Relaxed structures: IrTe2

The crystal structure of IrTe2 was changed from pyrite to C2/m or octahedral (1T). The composition was held, and the atoms and the lattice relaxed within each structure's symmetry.

IrTe2 (Pa-3), relaxed in PBE+D3(BJ) (VASP):
{"group": "Pa-3", "cell": {"a": 6.466}, "sites": [["Ir", "4a", 0, 0, 0], ["Te", "8c", 0.1333, 0.6333, 0.8667]]}

IrTe2 (C2/m), relaxed in PBE+D3(BJ) (VASP):
{"group": "C2/m", "cell": {"a": 20.024, "b": 4.025, "c": 5.276, "beta": 90.81}, "sites": [["Ir", "2c", 0, 0, 0.5], ["Ir", "4i", 0.1598, 0.5, 0.0004], ["Te", "4i", 0.0447, 0.5, 0.2219], ["Te", "4i", 0.1215, 0, 0.7117], ["Te", "4i", 0.2204, 0, 0.2476]]}
